Relaxed structures: La2CoPtO6

In La2CoPtO6, the spins of the Co atoms were started parallel, alternating in sign from one plane of Co to the next, or absent. The atoms, the lattice and the sizes of the moments relaxed in each state.

La2CoPtO6 (P21/c), spins ferromagnetic, relaxed in PBEsol (VASP):
{"group": "P2_1/c", "cell": {"a": 5.45, "b": 5.786, "c": 9.475, "beta": 124.8}, "sites": [["Co", "2a", 0, 0, 0], ["La", "4e", 0.2332, 0.0598, 0.75], ["O", "4e", 0.1511, 0.2013, 0.4546], ["O", "4e", 0.2552, 0.7041, 0.4533], ["O", "4e", 0.3331, 0.0263, 0.245], ["Pt", "2d", 0.5, 0, 0.5]]}

La2CoPtO6 (P21/c), spins alternating (001) planes, relaxed in PBEsol (VASP):
{"group": "P2_1/c", "cell": {"a": 5.453, "b": 5.78, "c": 9.482, "beta": 124.84}, "sites": [["Co", "2a", 0, 0, 0], ["La", "4e", 0.2336, 0.0593, 0.75], ["O", "4e", 0.1513, 0.2016, 0.4549], ["O", "4e", 0.2548, 0.7043, 0.4533], ["O", "4e", 0.3331, 0.0263, 0.2452], ["Pt", "2d", 0.5, 0, 0.5]]}

La2CoPtO6 (P21/c), no spin, relaxed in PBEsol (VASP):
{"group": "P2_1/c", "cell": {"a": 5.499, "b": 5.655, "c": 9.446, "beta": 125.48}, "sites": [["Co", "2a", 0, 0, 0], ["La", "4e", 0.2363, 0.0554, 0.7492], ["O", "4e", 0.1501, 0.2152, 0.4539], ["O", "4e", 0.2443, 0.6992, 0.456], ["O", "4e", 0.3314, 0.0201, 0.2418], ["Pt", "2d", 0.5, 0, 0.5]]}
